Relaxed structures: Ag3BiSe4

In Ag3BiSe4, every Ag atom was replaced by Li or K. Each began in the structure of Ag3BiSe4, and the atoms and the lattice relaxed within its symmetry.

Ag3BiSe4 (C2/m), relaxed in GAM (VASP):
{"group": "C2/m", "cell": {"a": 11.311, "b": 8.6, "c": 4.407, "beta": 91.3}, "sites": [["Ag", "2a", 0, 0, 0], ["Ag", "4f", 0.25, 0.25, 0.5], ["Bi", "2b", 0, 0.5, 0], ["Se", "4h", 0, 0.2579, 0.5], ["Se", "4i", 0.2403, 0, 0.8535]]}

Ag3BiSe4 (C2/m), relaxed in HSEsol (our DFT code):
{"group": "C2/m", "cell": {"a": 10.88, "b": 7.934, "c": 4.154, "beta": 91.3}, "sites": [["Ag", "2a", 0, 0, 0], ["Ag", "4f", 0.25, 0.25, 0.5], ["Bi", "2b", 0, 0.5, 0], ["Se", "4h", 0, 0.2431, 0.5], ["Se", "4i", 0.2397, 0, 0.8834]]}

Ag3BiSe4 (C2/m), relaxed in LDA (SIESTA):
{"group": "C2/m", "cell": {"a": 10.993, "b": 7.788, "c": 4.078, "beta": 90.02}, "sites": [["Ag", "2a", 0, 0, 0], ["Ag", "4f", 0.25, 0.25, 0.5], ["Bi", "2b", 0, 0.5, 0], ["Se", "4h", 0, 0.2342, 0.5], ["Se", "4i", 0.2399, 0, 0.0789]]}

Li3BiSe4 (started in Cmmm), unstable to distortion according to a learned potential, relaxed in HSEsol (our DFT code):
{"group": "C2/m", "cell": {"a": 11.159, "b": 6.206, "c": 4.669, "beta": 90.03}, "sites": [["Bi", "2b", 0, 0.5, 0], ["Li", "2a", 0, 0, 0], ["Li", "4f", 0.25, 0.25, 0.5], ["Se", "4h", 0, 0.2258, 0.5], ["Se", "4i", 0.2432, 0, 0.0001]]}

Li3BiSe4 (Cmmm), unstable to distortion according to a learned potential, relaxed in HSE06 (our DFT code):
{"group": "Cmmm", "cell": {"a": 6.313, "b": 11.305, "c": 4.665}, "sites": [["Bi", "2b", 0, 0.5, 0], ["Li", "2a", 0, 0, 0], ["Li", "4f", 0.25, 0.25, 0.5], ["Se", "4h", 0.2252, 0, 0.5], ["Se", "4i", 0, 0.2444, 0]]}

Li3BiSe4 (Cmmm), unstable to distortion according to a learned potential, relaxed in LDA (SIESTA):
{"group": "Cmmm", "cell": {"a": 6.356, "b": 11.006, "c": 4.626}, "sites": [["Bi", "2b", 0, 0.5, 0], ["Li", "2a", 0, 0, 0], ["Li", "4f", 0.25, 0.25, 0.5], ["Se", "4h", 0.2254, 0, 0.5], ["Se", "4i", 0, 0.2395, 0]]}

K3BiSe4 (Cmmm), unstable to distortion according to a learned potential, relaxed in GAM (VASP) (doubtful: it relaxed to a cell whose proportions differ from the given one's by over 8%):
{"group": "Cmmm", "cell": {"a": 10.449, "b": 13.139, "c": 4.034}, "sites": [["Bi", "2b", 0, 0.5, 0], ["K", "2a", 0, 0, 0], ["K", "4f", 0.25, 0.25, 0.5], ["Se", "4h", 0.207, 0.5, 0.5], ["Se", "4i", 0, 0.266, 0]]}

K3BiSe4 (Cmmm), unstable to distortion according to a learned potential, relaxed in r2SCAN (our DFT code):
{"group": "Cmmm", "cell": {"a": 10.335, "b": 12.8, "c": 3.858}, "sites": [["Bi", "2b", 0, 0.5, 0], ["K", "2a", 0, 0, 0], ["K", "4f", 0.25, 0.25, 0.5], ["Se", "4h", 0.2055, 0.5, 0.5], ["Se", "4i", 0, 0.267, 0]]}

K3BiSe4 (started in Cmmm), unstable to distortion according to a learned potential, relaxed in HSE06 (our DFT code):
{"group": "C2/m", "cell": {"a": 12.816, "b": 10.616, "c": 3.719, "beta": 90.03}, "sites": [["Bi", "2b", 0, 0.5, 0], ["K", "2a", 0, 0, 0], ["K", "4f", 0.25, 0.25, 0.5], ["Se", "4h", 0, 0.2924, 0.5], ["Se", "4i", 0.2332, 0.5, 0]]}

K3BiSe4 (started in Cmmm), unstable to distortion according to a learned potential, relaxed in LDA (SIESTA):
{"group": "C2/m", "cell": {"a": 12.52, "b": 10.366, "c": 3.602, "beta": 90.02}, "sites": [["Bi", "2b", 0, 0.5, 0], ["K", "2a", 0, 0, 0], ["K", "4f", 0.25, 0.25, 0.5], ["Se", "4h", 0, 0.2825, 0.5], ["Se", "4i", 0.2373, 0.5, 0.0001]]}

K3BiSe4 (C2/m), held on the lattice of Ag3BiSe4, relaxed in PBEsol (our DFT code):
{"group": "C2/m", "cell": {"a": 10.946, "b": 7.879, "c": 4.119, "beta": 90.49}, "sites": [["Bi", "2b", 0, 0.5, 0], ["K", "2a", 0, 0, 0], ["K", "4f", 0.25, 0.25, 0.5], ["Se", "4h", 0, 0.2625, 0.5], ["Se", "4i", 0.2401, 0.5, 0.0002]]}

K3BiSe4 (C2/m), held on the lattice of Ag3BiSe4, relaxed in GAM (VASP):
{"group": "C2/m", "cell": {"a": 11.31, "b": 8.599, "c": 4.406, "beta": 91.28}, "sites": [["Bi", "2b", 0, 0.5, 0], ["K", "2a", 0, 0, 0], ["K", "4f", 0.25, 0.25, 0.5], ["Se", "4h", 0, 0.274, 0.5], ["Se", "4i", 0.2367, 0.5, 0.0008]]}

K3BiSe4 (C2/m), held on the lattice of Ag3BiSe4, relaxed in r2SCAN (our DFT code):
{"group": "C2/m", "cell": {"a": 11.037, "b": 8.063, "c": 4.184, "beta": 90.56}, "sites": [["Bi", "2b", 0, 0.5, 0], ["K", "2a", 0, 0, 0], ["K", "4f", 0.25, 0.25, 0.5], ["Se", "4h", 0, 0.267, 0.5], ["Se", "4i", 0.2362, 0.5, 0.0003]]}

K3BiSe4 (C2/m), held on the lattice of Ag3BiSe4, relaxed in HSEsol (our DFT code):
{"group": "C2/m", "cell": {"a": 10.88, "b": 7.935, "c": 4.153, "beta": 91.24}, "sites": [["Bi", "2b", 0, 0.5, 0], ["K", "2a", 0, 0, 0], ["K", "4f", 0.25, 0.25, 0.5], ["Se", "4h", 0, 0.2677, 0.5], ["Se", "4i", 0.2335, 0.5, 0.0011]]}

K3BiSe4 (C2/m), held on the lattice of Ag3BiSe4, relaxed in HSE06 (our DFT code):
{"group": "C2/m", "cell": {"a": 10.95, "b": 8.135, "c": 4.235, "beta": 91.41}, "sites": [["Bi", "2b", 0, 0.5, 0], ["K", "2a", 0, 0, 0], ["K", "4f", 0.25, 0.25, 0.5], ["Se", "4h", 0, 0.2722, 0.5], ["Se", "4i", 0.2329, 0.5, 0.0017]]}

K3BiSe4 (C2/m), held on the lattice of Ag3BiSe4, relaxed in LDA (SIESTA):
{"group": "C2/m", "cell": {"a": 10.994, "b": 7.785, "c": 4.078, "beta": 90.07}, "sites": [["Bi", "2b", 0, 0.5, 0], ["K", "2a", 0, 0, 0], ["K", "4f", 0.25, 0.25, 0.5], ["Se", "4h", 0, 0.2563, 0.5], ["Se", "4i", 0.2447, 0.5, 0]]}
